HfTiPt2Cu2In2 (I-4)

This crystal was built from HfTiNi2Cu2In2 (P-4m2) by rearranging the In and Hf atoms into a pattern of space group I-4, then replacing Ni by Pt.

Structure relaxed by r2SCAN in the program VASP. Relaxed separately: PBEsol (Quantum ESPRESSO), the machine-learned potential MACE-MPA-0 and BEEF-vdW (VASP).

Computing times, on virtual CPUs of a shared Intel Xeon server
Method | k-points | One run
r2SCAN (VASP) | 5×5×5 | not given
PBEsol (Quantum ESPRESSO) | 5×5×5 | 6.3 min on 16 CPUs
BEEF-vdW (VASP) | 5×5×5 | not given
MACE-MPA-0 | n/a | under 1 s on 1 CPU
One run is the wall time to compute the 16-atom cell from scratch, at fixed geometry with those k-points, plus any analysis of its bands, orbitals and charges, which differs between methods.

BEEF-vdW is a GGA with nonlocal correlation for dispersion forces, fitted with surface chemistry in mind. The density of states is a broadened average over interpolated bands, and can be 20% or more from the value at the Fermi level itself.

The crystal is tetragonal (I-4). Its primitive cell in POSCAR format:
HfTiPt2Cu2In2
1.0
-4.6067 4.6067 0
-4.6067 -4.6067 0
4.6067 0 6.4239
Ti Pt Cu In Hf
2 4 4 4 2
Direct
0.2403 0.7403 0.4805
0.7597 0.2597 0.5195
0.4237 0.9107 0.2839
0.8602 0.3732 0.2839
0.1268 0.0763 0.7161
0.5893 0.6398 0.7161
0.5978 0.105 0.7319
0.1341 0.6269 0.7319
0.8731 0.9022 0.2681
0.395 0.3659 0.2681
0 0.5 0
0.25 0.25 0.5
0.9999 0.9999 0.9999
0.5001 0.5001 0.0001
0.5 0 0
0.75 0.75 0.5

At 0 K, MACE-MPA-0 finds a vibration that is very soft or unstable.

Property | Method and value
Formation energy (eV/atom) | r2SCAN gives −0.496, PBEsol gives −0.439, MACE-MPA-0 gives −0.429, BEEF-vdW gives −0.401
Volume per atom (Å³) | r2SCAN gives 17.04, PBEsol gives 16.68, MACE-MPA-0 gives 17.52, BEEF-vdW gives 17.78
Density of states within 0.4 eV of E_F (states/eV per atom) | r2SCAN gives 0.40, PBEsol gives 0.47, BEEF-vdW gives 0.52

It has no band gap in r2SCAN.